Relaxed structures: TiWO5

In TiWO5, every Ti atom was replaced by V, Mo or Hf. Each began in the structure of TiWO5, and the atoms and the lattice relaxed within its symmetry.

TiWO5 (Cm), relaxed in PBEsol (VASP):
{"group": "Cm", "cell": {"a": 12.527, "b": 3.792, "c": 3.861, "beta": 90.45}, "sites": [["O", "2a", 0.1471, 0, 0.505], ["O", "2a", 0.1916, 0.5, 0.0044], ["O", "2a", 0.3262, 0, 0.9966], ["O", "2a", 0.3473, 0.5, 0.484], ["O", "2a", 0.4925, 0.5, 0.0012], ["Ti", "2a", 0.1463, 0, 0.0645], ["W", "2a", 0.349, 0.5, 0.9443]]}

VWO5 (Cm), spin-polarized, relaxed in PBEsol (VASP):
{"group": "Cm", "cell": {"a": 12.131, "b": 3.801, "c": 3.83, "beta": 90.41}, "sites": [["O", "2a", 0.1505, 0, 0.5003], ["O", "2a", 0.1836, 0.5, 0.0035], ["O", "2a", 0.3195, 0, 0.9854], ["O", "2a", 0.3486, 0.5, 0.4805], ["O", "2a", 0.4992, 0.5, 0.9969], ["V", "2a", 0.1492, 0, 0.0765], ["W", "2a", 0.3493, 0.5, 0.957]]}

HfWO5 (Cm), unstable to distortion according to a learned potential, relaxed in r2SCAN (VASP):
{"group": "Cm", "cell": {"a": 13.204, "b": 3.836, "c": 3.925, "beta": 90.41}, "sites": [["Hf", "2a", 0.1467, 0, 0.0231], ["O", "2a", 0.1322, 0, 0.5202], ["O", "2a", 0.2025, 0.5, 0.0136], ["O", "2a", 0.3285, 0, 0.9969], ["O", "2a", 0.3495, 0.5, 0.4945], ["O", "2a", 0.4872, 0.5, 0.0077], ["W", "2a", 0.3532, 0.5, 0.9441]]}

HfWO5 (Cm), held on the lattice of TiWO5, relaxed in r2SCAN (VASP):
{"group": "Cm", "cell": {"a": 12.543, "b": 3.792, "c": 3.883, "beta": 90.47}, "sites": [["Hf", "2a", 0.143, 0, 0.0395], ["O", "2a", 0.1517, 0, 0.5332], ["O", "2a", 0.1953, 0.5, 0.0188], ["O", "2a", 0.3297, 0, 0.9899], ["O", "2a", 0.3466, 0.5, 0.4781], ["O", "2a", 0.4868, 0.5, 0.0125], ["W", "2a", 0.3469, 0.5, 0.9279]]}

HfWO5 (Cm), held on the lattice of TiWO5, relaxed in PBEsol (VASP):
{"group": "Cm", "cell": {"a": 12.527, "b": 3.792, "c": 3.861, "beta": 90.45}, "sites": [["Hf", "2a", 0.1414, 0, 0.0348], ["O", "2a", 0.1599, 0, 0.5301], ["O", "2a", 0.1929, 0.5, 0.0186], ["O", "2a", 0.3301, 0, 0.9918], ["O", "2a", 0.345, 0.5, 0.4784], ["O", "2a", 0.4859, 0.5, 0.0127], ["W", "2a", 0.3447, 0.5, 0.9335]]}
